Relaxed structures: TaNbC2

The amount of Hf in TaNbC2 was varied, by putting it in place of one Nb atom in cells of 36 and 16 atoms. In each cell the atoms and the lattice relaxed.

Hf substituting for Nb in TaNbC2 (P-6m2), 11.1% Hf, relaxed in PBE (GPAW):
{"group": "R3m", "cell": {"a": 9.186, "c": 17.267}, "sites": [["C", "9b", 0.219, 0.4381, 0.4736], ["C", "9b", 0.219, 0.4381, 0.3035], ["C", "9b", 0.2216, 0.1108, 0.4729], ["C", "9b", 0.2217, 0.1109, 0.305], ["C", "9b", 0.2221, 0.4443, 0.6396], ["C", "9b", 0.2222, 0.4444, 0.8053], ["Hf", "3a", 0, 0, 0.7223], ["Nb", "3a", 0, 0, 0.0561], ["Nb", "3a", 0, 0, 0.3883], ["Nb", "18c", 0.0043, 0.3347, 0.0555], ["Ta", "3a", 0, 0, 0.2228], ["Ta", "3a", 0, 0, 0.5536], ["Ta", "3a", 0, 0, 0.8906], ["Ta", "18c", 0.0001, 0.3319, 0.8889]]}

Hf substituting for Nb in TaNbC2 (P-6m2), 11.1% Hf, relaxed in r2SCAN (VASP):
{"group": "R3m", "cell": {"a": 9.195, "c": 17.193}, "sites": [["C", "9b", 0.2195, 0.439, 0.4733], ["C", "9b", 0.2196, 0.4393, 0.303], ["C", "9b", 0.2208, 0.1104, 0.3043], ["C", "9b", 0.2214, 0.4428, 0.6396], ["C", "9b", 0.2217, 0.1108, 0.474], ["C", "9b", 0.2221, 0.4442, 0.8055], ["Hf", "3a", 0, 0, 0.7215], ["Nb", "3a", 0, 0, 0.0565], ["Nb", "3a", 0, 0, 0.3887], ["Nb", "18c", 0.0065, 0.3352, 0.0556], ["Ta", "3a", 0, 0, 0.2237], ["Ta", "3a", 0, 0, 0.5537], ["Ta", "3a", 0, 0, 0.8899], ["Ta", "18c", 0, 0.3297, 0.8889]]}

Hf substituting for Nb in TaNbC2 (P-6m2), 25% Hf, relaxed in PBE (GPAW):
{"group": "P-6m2", "cell": {"a": 6.152, "c": 5.756}, "sites": [["C", "2i", "2/3", "1/3", 0.2421], ["C", "6n", 0.1633, 0.3266, 0.2568], ["Hf", "1c", "1/3", "2/3", 0], ["Nb", "3j", 0.3269, 0.1635, 0], ["Ta", "1d", "1/3", "2/3", 0.5], ["Ta", "3k", 0.3356, 0.1678, 0.5]]}

Hf substituting for Nb in TaNbC2 (P-6m2), 25% Hf, relaxed in r2SCAN (VASP):
{"group": "P-6m2", "cell": {"a": 6.155, "c": 5.726}, "sites": [["C", "2i", "2/3", "1/3", 0.2589], ["C", "6n", 0.1641, 0.3283, 0.2426], ["Hf", "1d", "1/3", "2/3", 0.5], ["Nb", "3k", 0.3233, 0.1617, 0.5], ["Ta", "1c", "1/3", "2/3", 0], ["Ta", "3j", 0.3377, 0.1688, 0]]}
